Computed properties of Cs2RbSn3Br9 (P-3m1)

This crystal was modelled from CsSnBr3 (Pm-3m) by replacing 33.3% of the Cs by Rb in an ordered pattern.

Structure relaxed by PBE in the program VASP. Also run on that structure: the hybrid HSE06@PBE (GPAW). Relaxed separately: the machine-learned potential SevenNet-0.

Computing times, on virtual CPUs of a shared server
Method | k-points | One run
PBE (VASP) | 3×3×3 | not given
rSCAN (GPAW) | 3×3×3 | 9.5 min on 4 CPUs
HSE06@PBE (GPAW) | 2×2×1 | 81 s on 4 CPUs
SevenNet-0 | n/a | under 1 s on 1 CPU
One run is the wall time to compute the 15-atom cell from scratch, at fixed geometry with those k-points, plus any analysis of its bands, orbitals and charges, which differs between methods.

A machine-learned potential finds that this structure, once disturbed, distorts and gains at least 7 meV per atom. The formation energy's elemental references include the Br2 molecule.

The crystal is trigonal (P-3m1). Its primitive cell in extended XYZ format, in Å:
15
Lattice="5.8857 5.8857 0 5.8857 0 -5.8857 -5.8794 5.8794 -5.8794" pbc="T T T"
Br 2.931 5.882 -8.841
Br 2.961 5.883 -2.924
Br 2.943 0 -2.943
Br 2.943 2.943 0
Br 2.931 8.841 -5.882
Br 2.961 2.924 -5.883
Br 5.886 2.943 -2.943
Br 5.889 8.841 -8.841
Br 0.003 2.924 -2.924
Sn 2.948 8.824 -8.824
Sn -2.94 2.94 -2.94
Sn 2.944 2.941 -2.941
Rb 0 0 0
Cs -0.01 5.896 -5.896
Cs 5.902 5.869 -5.869

Property | Method and value
Band gap (eV) | PBE gives 0.63, HSE06@PBE gives 1.03
Formation energy (eV/atom) | PBE gives −1.307, SevenNet-0 gives −1.334
Volume per atom (Å³) | PBE gives 40.73, SevenNet-0 gives 40.69
Harmonic-mean electron mass (m_e) | PBE gives 0.132
Harmonic-mean hole mass (m_e) | PBE gives 0.07

In PBE the gap is direct in this ordered cell; the valence edge is mainly Br p and Sn s; the conduction edge is mainly Sn p.

At 0 K, SevenNet-0 finds a vibration that is very soft or unstable.